Ga2S2Te (R3m)

Ga2S2Te was built from Sb2S2Te (R3m) by replacing Sb by Ga.

r2SCAN+rVV10: meta-GGA DFT (VASP), gave the structure
rev-vdW-DF2: plane-wave DFT (Quantum ESPRESSO), relaxed for itself

Computing times, on virtual CPUs of a shared Intel Xeon server
Method | k-points | One run
r2SCAN+rVV10 (VASP) | 10×10×10 | not given
rev-vdW-DF2 (Quantum ESPRESSO) | 10×10×10 | 1.9 min on 8 CPUs
LAK (VASP) | 10×10×10 | not given
MGGAC (VASP) | 10×10×10 | not given
HSE06 (VASP) | 6×6×6 | not given
One run is the wall time to compute the 5-atom cell from scratch, at fixed geometry with those k-points, plus any analysis of its bands, orbitals and charges, which differs between methods.

The formation energy's elemental references include the S8 molecule. The density of states is a broadened average over interpolated bands, and can be 20% or more from the value at the Fermi level itself.

The crystal is trigonal (R3m). Its primitive cell in extended XYZ format, in Å:
5
Lattice="1.8086 3.1325 0 -1.8086 3.1325 0 0 -2.0884 9.452" pbc="T T T"
S 0 2.088 1.596
S 0 0 4.448
Ga 0 0 0.125
Ga 0 4.177 3.353
Te 0 2.088 7.823

Property | r2SCAN+rVV10 | rev-vdW-DF2
Formation energy (eV/atom) | −0.487 | −0.439
Volume per atom (Å³) | 21.42 | 21.49
Density of states at E_F (states/eV per atom) | 0.24 | 0.29

It has no band gap in r2SCAN+rVV10, and the states at the Fermi level are mainly Te p and Ga s.